Relaxed structures: TlAuI2

In TlAuI2, every Tl atom was replaced by K, Ag or In. Each began in the structure of TlAuI2, and the atoms and the lattice relaxed within its symmetry.

TlAuI2 (C2/m), relaxed in AM05 (Quantum ESPRESSO) (doubtful: it relaxed to a cell whose proportions differ from the given one's by over 8%):
{"group": "C2/m", "cell": {"a": 10.059, "b": 6.224, "c": 6.25, "beta": 119.94}, "sites": [["Au", "2c", 0, 0, 0.5], ["I", "4i", 0.2073, 0.5, 0.2238], ["Tl", "2a", 0, 0, 0]]}

TlAuI2 (C2/m), relaxed in TPSS (VASP):
{"group": "C2/m", "cell": {"a": 9.797, "b": 6.276, "c": 6.482, "beta": 117.35}, "sites": [["Au", "2c", 0, 0, 0.5], ["I", "4i", 0.2073, 0.5, 0.2287], ["Tl", "2a", 0, 0, 0]]}

TlAuI2 (C2/m), relaxed in B1WC (VASP):
{"group": "C2/m", "cell": {"a": 9.332, "b": 6.048, "c": 6.233, "beta": 115.44}, "sites": [["Au", "2c", 0, 0, 0.5], ["I", "4i", 0.2011, 0.5, 0.2385], ["Tl", "2a", 0, 0, 0]]}

KAuI2 (C2/m), relaxed in PBEsol (our DFT code):
{"group": "C2/m", "cell": {"a": 7.905, "b": 6.043, "c": 7.162, "beta": 109.11}, "sites": [["Au", "2c", 0, 0, 0.5], ["I", "4i", 0.1827, 0.5, 0.2526], ["K", "2a", 0, 0, 0]]}

KAuI2 (C2/m), relaxed in B1WC (VASP):
{"group": "C2/m", "cell": {"a": 7.992, "b": 6.027, "c": 7.331, "beta": 109.78}, "sites": [["Au", "2c", 0, 0, 0.5], ["I", "4i", 0.1886, 0.5, 0.2485], ["K", "2a", 0, 0, 0]]}

AgAuI2 (C2/m), unstable to distortion according to a learned potential, relaxed in PBEsol (our DFT code):
{"group": "C2/m", "cell": {"a": 7.093, "b": 6.271, "c": 5.715, "beta": 93.62}, "sites": [["Ag", "2a", 0, 0, 0], ["Au", "2c", 0, 0, 0.5], ["I", "4i", 0.1857, 0.5, 0.2434]]}

AgAuI2 (C2/m), unstable to distortion according to a learned potential, relaxed in B1WC (VASP):
{"group": "C2/m", "cell": {"a": 7.037, "b": 6.219, "c": 5.839, "beta": 93.83}, "sites": [["Ag", "2a", 0, 0, 0], ["Au", "2c", 0, 0, 0.5], ["I", "4i", 0.187, 0.5, 0.2435]]}

InAuI2 (C2/m), relaxed in PBEsol (our DFT code):
{"group": "C2/m", "cell": {"a": 10.418, "b": 5.987, "c": 5.778, "beta": 123.12}, "sites": [["Au", "2c", 0, 0, 0.5], ["I", "4i", 0.2038, 0.5, 0.2059], ["In", "2a", 0, 0, 0]]}

InAuI2 (C2/m), relaxed in PBEsol+D3(BJ) (GPAW):
{"group": "C2/m", "cell": {"a": 10.294, "b": 5.693, "c": 5.537, "beta": 122.38}, "sites": [["Au", "2c", 0, 0, 0.5], ["I", "4i", 0.1987, 0.5, 0.1998], ["In", "2a", 0, 0, 0]]}

InAuI2 (C2/m), relaxed in AM05 (Quantum ESPRESSO):
{"group": "C2/m", "cell": {"a": 10.576, "b": 6.157, "c": 5.886, "beta": 123.79}, "sites": [["Au", "2c", 0, 0, 0.5], ["I", "4i", 0.2059, 0.5, 0.2061], ["In", "2a", 0, 0, 0]]}

InAuI2 (C2/m), relaxed in TPSS (VASP):
{"group": "C2/m", "cell": {"a": 10.668, "b": 6.183, "c": 5.977, "beta": 123.55}, "sites": [["Au", "2c", 0, 0, 0.5], ["I", "4i", 0.207, 0.5, 0.2086], ["In", "2a", 0, 0, 0]]}

InAuI2 (C2/m), relaxed in B1WC (VASP):
{"group": "C2/m", "cell": {"a": 10.491, "b": 5.986, "c": 5.818, "beta": 123.61}, "sites": [["Au", "2c", 0, 0, 0.5], ["I", "4i", 0.2054, 0.5, 0.2057], ["In", "2a", 0, 0, 0]]}

KAuI2 (C2/m), held on the lattice of TlAuI2, relaxed in r2SCAN (our DFT code):
{"group": "C2/m", "cell": {"a": 9.423, "b": 6.189, "c": 6.387, "beta": 114.88}, "sites": [["Au", "2c", 0, 0, 0.5], ["I", "4i", 0.2063, 0.5, 0.2371], ["K", "2a", 0, 0, 0]]}

KAuI2 (C2/m), held on the lattice of TlAuI2, relaxed in PBEsol (our DFT code):
{"group": "C2/m", "cell": {"a": 9.147, "b": 6.083, "c": 6.155, "beta": 114.36}, "sites": [["Au", "2c", 0, 0, 0.5], ["I", "4i", 0.1991, 0.5, 0.241], ["K", "2a", 0, 0, 0]]}

KAuI2 (C2/m), held on the lattice of TlAuI2, relaxed in TPSS (VASP):
{"group": "C2/m", "cell": {"a": 9.683, "b": 6.275, "c": 6.506, "beta": 116.63}, "sites": [["Au", "2c", 0, 0, 0.5], ["I", "4i", 0.2088, 0.5, 0.2292], ["K", "2a", 0, 0, 0]]}

KAuI2 (C2/m), held on the lattice of TlAuI2, relaxed in B1WC (VASP):
{"group": "C2/m", "cell": {"a": 9.287, "b": 6.048, "c": 6.243, "beta": 115.15}, "sites": [["Au", "2c", 0, 0, 0.5], ["I", "4i", 0.203, 0.5, 0.2376], ["K", "2a", 0, 0, 0]]}
